Computed properties of B3PN2 (Cmc21)

B3PN2 was built from BN (P63mc) by replacing 33.3% of the N by P in an ordered pattern.

Method
Structure relaxed by PBE in our DFT code. Also run on that structure: the hybrid HSE06@PBE (GPAW). Relaxed separately: the machine-learned potential MACE-MPA-0.

Computing times, on virtual CPUs of a shared Intel Xeon (Granite Rapids) server
Method | k-points | One run
PBE (our DFT code) | 6×6×6 | 37 s on 1 CPU
r2SCAN+D4 (our DFT code) | 6×6×6 | 27 s on 1 CPU
HSE06@PBE (GPAW) | 3×4×4 | not given
MACE-MPA-0 | n/a | under 1 s on 1 CPU
One run is the wall time to compute the 12-atom cell from scratch, at fixed geometry with those k-points, plus any analysis of its bands, orbitals and charges, which differs between methods.

The formation energy's elemental references include orthorhombic P.

Properties
Property | PBE | HSE06@PBE | MACE-MPA-0
Band gap (eV) | 3.06 | 4.11 | n/a
Formation energy (eV/atom) | −0.518 | n/a | −0.419
Volume per atom (Å³) | 7.75 | n/a | 8.16
Mean static permittivity | 8.4 | n/a | n/a
Bulk modulus (GPa) | 264 | n/a | 199

In PBE the gap is direct in this ordered cell; the valence edge is mainly N p, P p and B p; the conduction edge is mainly B p and P p.

Stability
At 0 K, PBE finds no imaginary vibration at the zone centre. Its PBE energy of mixing from BN and BP in the P63mc structure is +393 meV/atom.

Structure
data_B3PN2
_symmetry_space_group_name_H-M 'Cmc21'
_symmetry_Int_Tables_number 36
_cell_length_a 8.408
_cell_length_b 4.812
_cell_length_c 4.596
_cell_angle_alpha 90
_cell_angle_beta 90
_cell_angle_gamma 90
loop_
_atom_site_label
_atom_site_fract_x
_atom_site_fract_y
_atom_site_fract_z
B1 0 0.278 0.4638
B2 0.1877 0.1533 0.0167
P1 0 0.6666 0.3728
N1 0.1737 0.1528 0.3775